Relaxed structures: TaNbAs2P2

In TaNbAs2P2, every Ta atom was replaced by V or W. Each began in the structure of TaNbAs2P2, and the atoms and the lattice relaxed within its symmetry.

TaNbAs2P2 (Cm), relaxed in r2SCAN (VASP):
{"group": "Cm", "cell": {"a": 9.119, "b": 3.354, "c": 7.678, "beta": 119.38}, "sites": [["As", "2a", 0.1309, 0, 0.5254], ["As", "2a", 0.4072, 0, 0.105], ["Nb", "2a", 0.1622, 0, 0.1981], ["P", "2a", 0.0978, 0.5, 0.899], ["P", "2a", 0.3567, 0.5, 0.4715], ["Ta", "2a", 0.3452, 0.5, 0.8009]]}

TaNbAs2P2 (Cm), relaxed in PBEsol (VASP):
{"group": "Cm", "cell": {"a": 9.085, "b": 3.304, "c": 7.622, "beta": 119.25}, "sites": [["As", "2a", 0.131, 0, 0.5247], ["As", "2a", 0.4076, 0, 0.1082], ["Nb", "2a", 0.1619, 0, 0.1971], ["P", "2a", 0.0986, 0.5, 0.8969], ["P", "2a", 0.3548, 0.5, 0.4713], ["Ta", "2a", 0.3461, 0.5, 0.8017]]}

TaNbAs2P2 (Cm), relaxed in SOGGA (VASP):
{"group": "Cm", "cell": {"a": 9.059, "b": 3.281, "c": 7.597, "beta": 119.21}, "sites": [["As", "2a", 0.1306, 0, 0.5242], ["As", "2a", 0.4075, 0, 0.1091], ["Nb", "2a", 0.1618, 0, 0.1969], ["P", "2a", 0.099, 0.5, 0.8964], ["P", "2a", 0.3547, 0.5, 0.4715], ["Ta", "2a", 0.3463, 0.5, 0.8019]]}

VNbAs2P2 (Cm), relaxed in PBEsol (VASP):
{"group": "Cm", "cell": {"a": 8.933, "b": 3.229, "c": 7.472, "beta": 119.63}, "sites": [["As", "2a", 0.1409, 0, 0.5381], ["As", "2a", 0.3996, 0, 0.0945], ["Nb", "2a", 0.1603, 0, 0.1962], ["P", "2a", 0.0939, 0.5, 0.8887], ["P", "2a", 0.3578, 0.5, 0.4811], ["V", "2a", 0.3475, 0.5, 0.8015]]}

VNbAs2P2 (Cm), relaxed in SOGGA (VASP):
{"group": "Cm", "cell": {"a": 8.9, "b": 3.207, "c": 7.443, "beta": 119.61}, "sites": [["As", "2a", 0.1409, 0, 0.538], ["As", "2a", 0.3992, 0, 0.095], ["Nb", "2a", 0.1602, 0, 0.1961], ["P", "2a", 0.0941, 0.5, 0.8875], ["P", "2a", 0.3578, 0.5, 0.4817], ["V", "2a", 0.3477, 0.5, 0.8017]]}

WNbAs2P2 (Cm), relaxed in r2SCAN (VASP):
{"group": "Cm", "cell": {"a": 8.945, "b": 3.316, "c": 7.647, "beta": 119.21}, "sites": [["As", "2a", 0.1375, 0, 0.5315], ["As", "2a", 0.4029, 0, 0.0993], ["Nb", "2a", 0.1616, 0, 0.2006], ["P", "2a", 0.0954, 0.5, 0.894], ["P", "2a", 0.3555, 0.5, 0.4764], ["W", "2a", 0.3471, 0.5, 0.7982]]}

WNbAs2P2 (Cm), relaxed in PBEsol (VASP):
{"group": "Cm", "cell": {"a": 8.922, "b": 3.25, "c": 7.626, "beta": 119.03}, "sites": [["As", "2a", 0.1368, 0, 0.5303], ["As", "2a", 0.4022, 0, 0.1016], ["Nb", "2a", 0.161, 0, 0.2005], ["P", "2a", 0.097, 0.5, 0.8927], ["P", "2a", 0.3542, 0.5, 0.4763], ["W", "2a", 0.3489, 0.5, 0.7987]]}

VNbAs2P2 (Cm), held on the lattice of TaNbAs2P2, relaxed in r2SCAN (VASP):
{"group": "Cm", "cell": {"a": 9.119, "b": 3.354, "c": 7.677, "beta": 119.38}, "sites": [["As", "2a", 0.1415, 0, 0.5382], ["As", "2a", 0.3998, 0, 0.0897], ["Nb", "2a", 0.16, 0, 0.1969], ["P", "2a", 0.094, 0.5, 0.897], ["P", "2a", 0.3576, 0.5, 0.4781], ["V", "2a", 0.3471, 0.5, 0.8002]]}

VNbAs2P2 (Cm), held on the lattice of TaNbAs2P2, relaxed in PBEsol (VASP):
{"group": "Cm", "cell": {"a": 9.083, "b": 3.305, "c": 7.623, "beta": 119.25}, "sites": [["As", "2a", 0.1421, 0, 0.5384], ["As", "2a", 0.3996, 0, 0.0916], ["Nb", "2a", 0.1598, 0, 0.1962], ["P", "2a", 0.0943, 0.5, 0.8938], ["P", "2a", 0.3559, 0.5, 0.4789], ["V", "2a", 0.3482, 0.5, 0.8012]]}
